Crystal record: SnAu2GeP4 (I-42m)

SnAu2GeP4 was modelled from SnIn2GeP4 (Fmm2) by replacing In by Au.

Method
VASP relaxed the cell in r2SCAN, with PBE PAW potentials (P, Ge_d, Sn_d, Au), a 500 eV cutoff, Gaussian smearing of 0.1 eV. That geometry also served for the hybrid HSE06 (VASP). A copy was also relaxed with rMS-RPBEl (VASP).

Computing times, on virtual CPUs of a shared Intel Xeon server
Method | k-points | One run
r2SCAN (VASP) | 7×7×7 | 6.7 min on 2 CPUs
LAK (VASP) | 7×7×7 | 11 min on 2 CPUs
rMS-RPBEl (VASP) | 7×7×7 | 3 min on 4 CPUs
HSE06 (VASP) | 6×6×6 | 31 min on 16 CPUs
One run is the wall time to compute the 8-atom cell from scratch, at fixed geometry with those k-points, plus any analysis of its bands, orbitals and charges, which differs between methods. HSE06 (VASP) takes its exact exchange from every second k-point along each axis.

The cell's proportions changed by 44% as it relaxed. The formation energy's elemental references include orthorhombic P. HSE06 tends to make a metal's bands too wide and its moments too large, so a GGA is often nearer to measurement. rMS-RPBEl is a regularised meta-GGA “made simple”, meant for molecules on metals. The density of states is a broadened average over interpolated bands, and can be 20% or more from the value at the Fermi level itself.

Properties
Formation energy (eV/atom): r2SCAN gives −0.011, rMS-RPBEl gives 0.038
Volume per atom (Å³): r2SCAN gives 21.90, rMS-RPBEl gives 22.10
Density of states at E_F (states/eV per atom): r2SCAN gives 0.37, HSE06 gives 0.29, rMS-RPBEl gives 0.37

It has no band gap in r2SCAN, and the states at the Fermi level are mainly P p and Au d. It has none in HSE06 either. The machine-learned potential SevenNet-l3i5 has no result, as it relaxes the parent to another structure.

Structure
Tetragonal, I-42m (No. 121), with a = 5.447 Å, c = 11.812 Å
P 8i (0.236, 0.236, 0.1272)
Ge 2a (0, 0, 0)
Au 4d (0, 1/2, 1/4)
Sn 2b (0, 0, 1/2)